Relaxed structures: Ti3Pt3GeSi2

In Ti3Pt3GeSi2, every Pt atom was replaced by Ni or Pd. Each began in the structure of Ti3Pt3GeSi2, and the atoms and the lattice relaxed within its symmetry.

Ti3Pt3GeSi2 (Imm2), relaxed in PBEsol (VASP):
{"group": "Imm2", "cell": {"a": 4.146, "b": 12.444, "c": 5.867}, "sites": [["Ge", "2b", 0, 0.5, 0.9999], ["Pt", "2a", 0, 0, 0.7595], ["Pt", "4d", 0, 0.33, 0.7454], ["Si", "4d", 0, 0.167, 0.9999], ["Ti", "2b", 0, 0.5, 0.5029], ["Ti", "4d", 0, 0.1662, 0.4985]]}

Ti3Pt3GeSi2 (Imm2), relaxed in TPSS (VASP):
{"group": "Imm2", "cell": {"a": 4.17, "b": 12.517, "c": 5.902}, "sites": [["Ge", "2b", 0, 0.5, 0.9998], ["Pt", "2a", 0, 0, 0.7603], ["Pt", "4d", 0, 0.3297, 0.7451], ["Si", "4d", 0, 0.167, 0.9999], ["Ti", "2b", 0, 0.5, 0.5034], ["Ti", "4d", 0, 0.1661, 0.4983]]}

Ti3Ni3GeSi2 (Imm2), relaxed in PBEsol (VASP):
{"group": "Imm2", "cell": {"a": 3.918, "b": 11.757, "c": 5.542}, "sites": [["Ge", "2b", 0, 0.5, 0.9993], ["Ni", "2a", 0, 0, 0.2421], ["Ni", "4d", 0, 0.3307, 0.2538], ["Si", "4d", 0, 0.1668, 0.0005], ["Ti", "2b", 0, 0.5, 0.4981], ["Ti", "4d", 0, 0.1672, 0.501]]}

Ti3Pd3GeSi2 (Imm2), relaxed in PBEsol (VASP):
{"group": "Imm2", "cell": {"a": 4.125, "b": 12.378, "c": 5.836}, "sites": [["Ge", "2b", 0, 0.5, 0.9998], ["Pd", "2a", 0, 0, 0.7583], ["Pd", "4d", 0, 0.3305, 0.746], ["Si", "4d", 0, 0.167, 0], ["Ti", "2b", 0, 0.5, 0.5026], ["Ti", "4d", 0, 0.1664, 0.4987]]}

Ti3Pd3GeSi2 (Imm2), relaxed in TPSS (VASP):
{"group": "Imm2", "cell": {"a": 4.149, "b": 12.45, "c": 5.87}, "sites": [["Ge", "2b", 0, 0.5, 0.0002], ["Pd", "2a", 0, 0, 0.2413], ["Pd", "4d", 0, 0.3303, 0.2542], ["Si", "4d", 0, 0.167, 0], ["Ti", "2b", 0, 0.5, 0.4971], ["Ti", "4d", 0, 0.1664, 0.5015]]}

Ti3Ni3GeSi2 (Imm2), held on the lattice of Ti3Pt3GeSi2, relaxed in r2SCAN (VASP):
{"group": "Imm2", "cell": {"a": 4.168, "b": 12.51, "c": 5.898}, "sites": [["Ge", "2b", 0, 0.5, 0.0014], ["Ni", "2a", 0, 0, 0.76], ["Ni", "4d", 0, 0.3299, 0.7453], ["Si", "4d", 0, 0.1665, 0.9991], ["Ti", "2b", 0, 0.5, 0.5015], ["Ti", "4d", 0, 0.1684, 0.4991]]}

Ti3Ni3GeSi2 (Imm2), held on the lattice of Ti3Pt3GeSi2, relaxed in PBEsol (VASP):
{"group": "Imm2", "cell": {"a": 4.146, "b": 12.444, "c": 5.867}, "sites": [["Ge", "2b", 0, 0.5, 0.9986], ["Ni", "2a", 0, 0, 0.2405], ["Ni", "4d", 0, 0.3301, 0.2545], ["Si", "4d", 0, 0.1666, 0.0008], ["Ti", "2b", 0, 0.5, 0.4985], ["Ti", "4d", 0, 0.1683, 0.5008]]}
